Orthorhombic In3B2P3As2 from first principles

This crystal was derived from In3Ga2P3As2 (Imm2; itself made from InP by substitution) by replacing Ga by B.

We optimised the atoms and lattice with plane-wave r2SCAN in our DFT code, keeping the symmetry. We then ran the hybrid HSE06 (VASP) on the result. For comparison we relaxed it with PBEsol (our DFT code) and the machine-learned potential MACE-MPA-0.

Computing times, on virtual CPUs of a shared Intel Xeon server
Method | k-points | One run
r2SCAN (our DFT code) | 6×6×6 | 2.7 min on 2 CPUs
PBEsol (our DFT code) | 6×6×6 | 2.3 min on 2 CPUs
r2SCAN+rVV10 (our DFT code) | 6×6×6 | 2.3 min on 2 CPUs
r2SCANh (our DFT code) | 4×4×4 | 4.1 min on 6 CPUs
HSE06 (VASP) | 4×4×4 | not given
MACE-MPA-0 | n/a | under 1 s on 1 CPU
One run is the wall time to compute the 10-atom cell from scratch, at fixed geometry with those k-points, plus any analysis of its bands, orbitals and charges, which differs between methods. Semilocal runs correct the energies, forces and stresses of r2SCANh (our DFT code) and HSE06 (VASP) for a coarse k-mesh, and a single run's time leaves them out.

The formation energy's elemental references include orthorhombic P. The HSE06 k-mesh is coarse, which can put its gap about 0.05 eV off.

The crystal is orthorhombic, Imm2 (No. 44), with a = 3.765 Å, b = 3.767 Å, c = 28.753 Å. Its sites are P 2b (0, 1/2, 0.1387), 2b (1/2, 0, 0.0666), 2b (1/2, 0, 0.4526); B 2a (0, 0, 0.7961), 2a (0, 0, 0.6026); As 2b (0, 1/2, 0.3350), 2b (1/2, 0, 0.2572); In 2a (0, 0, 0.0090), 2a (0, 0, 0.3962), 2a (0, 0, 0.1961).

At 0 K, r2SCAN finds no imaginary vibration at the zone centre.

Property | r2SCAN | HSE06 | PBEsol | MACE-MPA-0
Band gap (eV) | 0.24 | 0.73 | 0.00 | n/a
Formation energy (eV/atom) | 0.011 | n/a | 0.113 | 0.083
Volume per atom (Å³) | 20.39 | n/a | 20.03 | 20.95
Bulk modulus (GPa) | n/a | n/a | n/a | 72
Highest TO phonon at Γ (cm⁻¹) | 614 | n/a | 569 | 458

The r2SCAN gap is so narrow that the bands may be crossed or inverted.